Relaxed structures: CaPtP

One point defect at a time was put into CaPtP: P vacancy (site 2 of 2); Pt vacancy (site 1 of 2); B interstitial. The perfect cell has 24 atoms. Its lattice was held, and the atoms relaxed.

CaPtP (Pmc21), relaxed in r2SCAN:
{"group": "Pmc2_1", "cell": {"a": 4.354, "b": 8.324, "c": 6.531}, "sites": [["Ca", "2a", 0, 0.0873, 0.0008], ["Ca", "2a", 0, 0.3724, 0.4359], ["P", "2b", 0.5, 0.1161, 0.3179], ["P", "2b", 0.5, 0.4285, 0.7408], ["Pt", "2b", 0.5, 0.1579, 0.6865], ["Pt", "2b", 0.5, 0.332, 0.0676]]}

CaPtP (Pmc21), relaxed in PBEsol:
{"group": "Pmc2_1", "cell": {"a": 4.331, "b": 8.278, "c": 6.473}, "sites": [["Ca", "2a", 0, 0.0873, 0.0008], ["Ca", "2a", 0, 0.3721, 0.436], ["P", "2b", 0.5, 0.1153, 0.3181], ["P", "2b", 0.5, 0.4291, 0.7402], ["Pt", "2b", 0.5, 0.1574, 0.686], ["Pt", "2b", 0.5, 0.3305, 0.0685]]}

CaPtP (Pmc21), relaxed in r2SCAN+D3(BJ):
{"group": "Pmc2_1", "cell": {"a": 4.306, "b": 8.295, "c": 6.501}, "sites": [["Ca", "2a", 0, 0.0865, 0.0015], ["Ca", "2a", 0, 0.372, 0.4352], ["P", "2b", 0.5, 0.1161, 0.3181], ["P", "2b", 0.5, 0.4288, 0.7404], ["Pt", "2b", 0.5, 0.1579, 0.6867], ["Pt", "2b", 0.5, 0.3316, 0.0675]]}

A neutral P vacancy (site 2 of 2) in CaPtP (Pmc21), 24-atom cell, relaxed in r2SCAN:
23
Lattice="-4.3544 0 -6.5307 4.3544 0 -6.5307 0 -8.3239 0" pbc="T T T"
Ca 0.054 -3.13 -12.64
Ca 0.025 -0.725 -9.791
Ca 0.126 -5.233 -9.453
P -2.177 -7.33 -8.573
P 2.177 -7.314 -8.582
P 2.177 -3.52 -8.166
P -2.177 -3.63 -8.078
Pt -2.177 -1.355 -7.812
Pt 2.177 -1.279 -7.664
Pt 2.177 -5.514 -6.971
Pt -2.177 -5.581 -6.894
Ca -4.335 -7.562 -6.514
Ca -0.02 -7.562 -6.514
Ca -0.054 -3.13 -6.109
P -2.177 -0.97 -5.42
P 2.177 -0.981 -5.3
P 2.177 -4.779 -4.836
Pt -2.177 -7.031 -4.466
Pt 2.177 -7.02 -4.44
Pt -2.177 -2.727 -3.784
Pt 2.177 -2.801 -3.699
Ca -0.025 -0.725 -3.261
Ca -0.126 -5.233 -2.923

A neutral P vacancy (site 2 of 2) in CaPtP (Pmc21), 24-atom cell, relaxed in PBEsol:
23
Lattice="-4.3307 0 -6.4731 4.3307 0 -6.4731 0 -8.2782 0" pbc="T T T"
Ca 0.054 -3.109 -12.527
Ca 0.026 -0.72 -9.707
Ca 0.128 -5.207 -9.373
P -2.165 -7.288 -8.491
P 2.165 -7.281 -8.51
P 2.165 -3.508 -8.091
P -2.165 -3.612 -8.001
Pt -2.165 -1.339 -7.743
Pt 2.165 -1.271 -7.603
Pt 2.165 -5.494 -6.914
Pt -2.165 -5.555 -6.82
Ca -4.312 -7.524 -6.458
Ca -0.019 -7.524 -6.458
Ca -0.054 -3.109 -6.054
P -2.165 -0.956 -5.372
P 2.165 -0.97 -5.255
P 2.165 -4.75 -4.788
Pt -2.165 -6.992 -4.428
Pt 2.165 -6.985 -4.396
Pt -2.165 -2.713 -3.758
Pt 2.165 -2.776 -3.672
Ca -0.026 -0.72 -3.234
Ca -0.128 -5.207 -2.899

A neutral P vacancy (site 2 of 2) in CaPtP (Pmc21), 24-atom cell, relaxed in r2SCAN+D3(BJ):
23
Lattice="-4.3062 0 -6.5012 4.3062 0 -6.5012 0 -8.2949 0" pbc="T T T"
Ca 0.055 -3.122 -12.575
Ca 0.027 -0.714 -9.755
Ca 0.121 -5.218 -9.41
P -2.153 -7.296 -8.532
P 2.153 -7.292 -8.544
P 2.153 -3.52 -8.126
P -2.153 -3.612 -8.04
Pt -2.153 -1.344 -7.779
Pt 2.153 -1.282 -7.64
Pt 2.153 -5.504 -6.937
Pt -2.153 -5.548 -6.843
Ca -4.283 -7.545 -6.489
Ca -0.023 -7.545 -6.489
Ca -0.055 -3.122 -6.074
P -2.153 -0.969 -5.393
P 2.153 -0.978 -5.283
P 2.153 -4.759 -4.811
Pt -2.153 -6.986 -4.445
Pt 2.153 -6.995 -4.424
Pt -2.153 -2.734 -3.77
Pt 2.153 -2.785 -3.684
Ca -0.027 -0.714 -3.253
Ca -0.121 -5.218 -2.909

A neutral Pt vacancy (site 1 of 2) in CaPtP (Pmc21), 24-atom cell, relaxed in r2SCAN:
23
Lattice="-4.3544 0 -6.5307 4.3544 0 -6.5307 0 -8.3239 0" pbc="T T T"
Ca 0.029 -3.136 -12.642
Ca 0.078 -0.746 -9.767
Ca 0.078 -5.24 -9.39
P -2.177 -7.327 -8.653
P 2.177 -7.325 -8.495
P -2.177 -3.482 -8.18
P 2.177 -3.534 -8.088
Pt -2.177 -1.265 -7.753
Pt 2.177 -1.297 -7.664
Pt -2.177 -5.473 -7.137
Pt 2.177 -5.529 -6.923
Ca -4.261 -7.534 -6.462
Ca -0.093 -7.534 -6.462
Ca -0.029 -3.136 -6.112
P -2.177 -1.068 -5.353
P 2.177 -0.919 -5.324
P -2.177 -4.987 -4.918
P 2.177 -4.735 -4.801
Pt 2.177 -6.993 -4.48
Pt -2.177 -2.918 -3.777
Pt 2.177 -2.703 -3.766
Ca -0.078 -0.746 -3.237
Ca -0.078 -5.24 -2.859

A neutral Pt vacancy (site 1 of 2) in CaPtP (Pmc21), 24-atom cell, relaxed in PBEsol:
23
Lattice="-4.3307 0 -6.4731 4.3307 0 -6.4731 0 -8.2782 0" pbc="T T T"
Ca 0.033 -3.119 -12.529
Ca 0.076 -0.739 -9.685
Ca 0.075 -5.211 -9.304
P -2.165 -7.291 -8.577
P 2.165 -7.287 -8.434
P -2.165 -3.467 -8.101
P 2.165 -3.52 -8.01
Pt -2.165 -1.252 -7.687
Pt 2.165 -1.285 -7.605
Pt -2.165 -5.456 -7.072
Pt 2.165 -5.509 -6.868
Ca -4.234 -7.493 -6.405
Ca -0.097 -7.493 -6.405
Ca -0.033 -3.119 -6.056
P -2.165 -1.059 -5.303
P 2.165 -0.905 -5.285
P -2.165 -4.975 -4.853
P 2.165 -4.703 -4.753
Pt 2.165 -6.958 -4.442
Pt -2.165 -2.896 -3.745
Pt 2.165 -2.675 -3.738
Ca -0.076 -0.739 -3.212
Ca -0.075 -5.211 -2.831

A neutral Pt vacancy (site 1 of 2) in CaPtP (Pmc21), 24-atom cell, relaxed in r2SCAN+D3(BJ):
23
Lattice="-4.3062 0 -6.5012 4.3062 0 -6.5012 0 -8.2949 0" pbc="T T T"
Ca 0.031 -3.123 -12.579
Ca 0.077 -0.731 -9.732
Ca 0.075 -5.226 -9.344
P -2.153 -7.302 -8.614
P 2.153 -7.298 -8.47
P -2.153 -3.474 -8.139
P 2.153 -3.526 -8.049
Pt -2.153 -1.261 -7.721
Pt 2.153 -1.293 -7.638
Pt -2.153 -5.459 -7.099
Pt 2.153 -5.514 -6.894
Ca -4.211 -7.511 -6.432
Ca -0.095 -7.511 -6.432
Ca -0.031 -3.123 -6.078
P -2.153 -1.059 -5.327
P 2.153 -0.916 -5.306
P -2.153 -4.982 -4.885
P 2.153 -4.716 -4.778
Pt 2.153 -6.969 -4.463
Pt -2.153 -2.905 -3.756
Pt 2.153 -2.691 -3.747
Ca -0.077 -0.731 -3.231
Ca -0.075 -5.226 -2.843

A neutral B interstitial in CaPtP (Pmc21), 24-atom cell, relaxed in r2SCAN:
25
Lattice="-4.3544 0 -6.5307 4.3544 0 -6.5307 0 -8.3239 0" pbc="T T T"
Ca 0 -3.01 -12.385
Ca 0 -0.746 -9.766
Ca 0 -5.219 -9.381
P -2.18 -7.34 -8.613
P 2.18 -7.34 -8.613
P -2.566 -3.555 -8.093
P 2.566 -3.555 -8.093
Pt -2.188 -1.316 -7.742
Pt 2.188 -1.316 -7.742
Pt -2.172 -5.519 -6.994
Pt 2.172 -5.519 -6.994
Ca 0 -7.643 -6.599
Ca 0 -3.041 -6.143
P -2.181 -0.97 -5.337
P 2.181 -0.97 -5.337
P -2.244 -4.754 -4.853
P 2.244 -4.754 -4.853
Pt -2.177 -7.007 -4.519
Pt 2.177 -7.007 -4.519
Pt -2.057 -2.775 -3.699
Pt 2.057 -2.775 -3.699
Ca 0 -0.569 -3.355
Ca 0 -5.404 -2.991
B 0 -2.929 -1.951
Ca 0 -7.647 -0.032

A neutral B interstitial in CaPtP (Pmc21), 24-atom cell, relaxed in PBEsol:
25
Lattice="-4.3307 0 -6.4731 4.3307 0 -6.4731 0 -8.2782 0" pbc="T T T"
Ca 0 -2.994 -12.304
Ca 0 -0.768 -9.676
Ca 0 -5.198 -9.283
P -2.167 -7.311 -8.537
P 2.167 -7.311 -8.537
P -2.54 -3.552 -8.005
P 2.54 -3.552 -8.005
Pt -2.214 -1.309 -7.673
Pt 2.214 -1.309 -7.673
Pt -2.158 -5.511 -6.923
Pt 2.158 -5.511 -6.923
Ca 0 -7.611 -6.553
Ca 0 -3.03 -6.103
P -2.179 -0.967 -5.289
P 2.179 -0.967 -5.289
P -2.271 -4.721 -4.794
P 2.271 -4.721 -4.794
Pt -2.158 -6.973 -4.474
Pt 2.158 -6.973 -4.474
Pt -1.958 -2.755 -3.669
Pt 1.958 -2.755 -3.669
Ca 0 -0.511 -3.347
Ca 0 -5.357 -2.944
B 0 -2.841 -1.996
Ca 0 -7.609 -0.026

A neutral B interstitial in CaPtP (Pmc21), 24-atom cell, relaxed in r2SCAN+D3(BJ):
25
Lattice="-4.3062 0 -6.5012 4.3062 0 -6.5012 0 -8.2949 0" pbc="T T T"
Ca 0 -2.996 -12.335
Ca 0 -0.747 -9.727
Ca 0 -5.193 -9.325
P -2.154 -7.316 -8.575
P 2.154 -7.316 -8.575
P -2.524 -3.549 -8.05
P 2.524 -3.549 -8.05
Pt -2.171 -1.313 -7.708
Pt 2.171 -1.313 -7.708
Pt -2.142 -5.508 -6.958
Pt 2.142 -5.508 -6.958
Ca 0 -7.629 -6.575
Ca 0 -3.036 -6.122
P -2.162 -0.97 -5.313
P 2.162 -0.97 -5.313
P -2.232 -4.736 -4.826
P 2.232 -4.736 -4.826
Pt -2.153 -6.983 -4.498
Pt 2.153 -6.983 -4.498
Pt -2.009 -2.766 -3.682
Pt 2.009 -2.766 -3.682
Ca 0 -0.545 -3.349
Ca 0 -5.38 -2.967
B 0 -2.888 -1.961
Ca 0 -7.625 -0.035
